Ca2RuNiGe2 (P-4m2)

The starting structure is a calculated one from the Open Quantum Materials Database.

The geometry is from r2SCAN (our DFT code, 500 eV cutoff) under symmetry constraints. Values from the hybrid HSE06 (our DFT code) follow a separate relaxation.

Computing times, on virtual CPUs of a shared AMD EPYC server
Method | k-points | One run
r2SCAN (our DFT code) | 9×9×6 | 65 s on 1 CPU
r2SCAN+rVV10 (our DFT code) | 9×9×6 | 49 s on 1 CPU
MS-B86bl (VASP) | 9×9×6 | not given
HSE06 (our DFT code) | 7×7×5 | 64 s on 4 CPUs
HISS (our DFT code) | 7×7×5 | 53 s on 4 CPUs
PBEsol+DMFT (w2dynamics) | 10×10×6 | not given
One run is the wall time to compute the 6-atom cell from scratch, at fixed geometry with those k-points, plus any analysis of its bands, orbitals and charges, which differs between methods. DMFT's k-points and times are for primitive cells, which can have fewer atoms, and one run covers its bands and all the iterations of its loop.

The properties listed below are for a state with no moment on Ni. The plasma energy is the unscreened one, from the bands' slopes on the Fermi surface, which was sampled on a fine grid of its own, and not on the k-mesh. It is not the plasmon's energy, which is shifted by transitions between bands. Among metals that have been measured, Drude fits to optical data mostly come within 10% of such values for simple and noble metals. They are up to about 40% lower for transition metals and their compounds, and lower still for strongly correlated ones. The mean over directions is a root mean square. The resistivity is only the part that phonons cause in a perfect, ordered crystal, by the Boltzmann equation with harmonic phonons and no thermal expansion. In tests, half of 74 compounds measured 1.1 to 2 times r2SCAN's value, or 1.2 to 2.1 times PBEsol's, in part from their defects. A quarter measured more, carbides often several times as much, and a few about a third less than was computed. The mean over directions is the inverse of the mean conductivity, and is near a polycrystal's value. HSE06 tends to make a metal's bands too wide and its moments too large, so a GGA is often nearer to measurement.

Formation energy (eV/atom): r2SCAN gives −0.566, HSE06 gives −0.562
Volume per atom (Å³): r2SCAN gives 19.57, HSE06 gives 19.63
Resistivity from phonons at 300 K (mean over directions), in μΩ cm: r2SCAN gives 34.7
Drude plasma energy (mean over directions), in eV: r2SCAN gives 3.35

It has no band gap in r2SCAN. It has none in HSE06 or HISS either. Dynamical mean-field theory (PBEsol+DMFT in w2dynamics; U = 8.5 eV and J = 0.93 eV on Ni d; U = 4.7 eV and J = 0.62 eV on Ru d) describes the paramagnet at 600 K. Such results depend on U and J. The paramagnet is a Fermi liquid. It has a mass enhancement of 1.1 and no large unscreened d moment.

At 0 K, r2SCAN finds no imaginary vibration in a supercell of 108 atoms.

The crystal is tetragonal (P-4m2). Its primitive cell in extended XYZ format, in Å:
6
Lattice="4.1086 0 0 0 4.1086 0 0 0 6.9559" pbc="T T T"
Ca 0 2.054 2.252
Ca 2.054 0 4.704
Ni 0 0 0
Ge 0 2.054 5.606
Ge 2.054 0 1.35
Ru 2.054 2.054 0